Relaxed structures: In2AlAs2Sb

Hydrostatic pressure was applied to In2AlAs2Sb. The atoms and the lattice relaxed at each pressure.

In2AlAs2Sb (P3m1), at 2 GPa, relaxed in PBEsol (VASP):
{"group": "P3m1", "cell": {"a": 4.26, "c": 10.475}, "sites": [["Al", "1b", "1/3", "2/3", 0.9175], ["As", "1a", 0, 0, 0.9793], ["As", "1b", "1/3", "2/3", 0.6853], ["In", "1a", 0, 0, 0.2282], ["In", "1c", "2/3", "1/3", 0.6021], ["Sb", "1c", "2/3", "1/3", 0.3376]]}

In2AlAs2Sb (P3m1), at 4 GPa, relaxed in PBEsol (VASP):
{"group": "P3m1", "cell": {"a": 4.217, "c": 10.378}, "sites": [["Al", "1b", "1/3", "2/3", 0.9181], ["As", "1a", 0, 0, 0.9784], ["As", "1b", "1/3", "2/3", 0.6857], ["In", "1a", 0, 0, 0.2274], ["In", "1c", "2/3", "1/3", 0.6022], ["Sb", "1c", "2/3", "1/3", 0.3381]]}

In2AlAs2Sb (P3m1), at 6 GPa, relaxed in PBEsol (VASP):
{"group": "P3m1", "cell": {"a": 4.178, "c": 10.291}, "sites": [["Al", "1b", "1/3", "2/3", 0.9187], ["As", "1a", 0, 0, 0.9776], ["As", "1b", "1/3", "2/3", 0.6861], ["In", "1a", 0, 0, 0.2267], ["In", "1c", "2/3", "1/3", 0.6024], ["Sb", "1c", "2/3", "1/3", 0.3385]]}
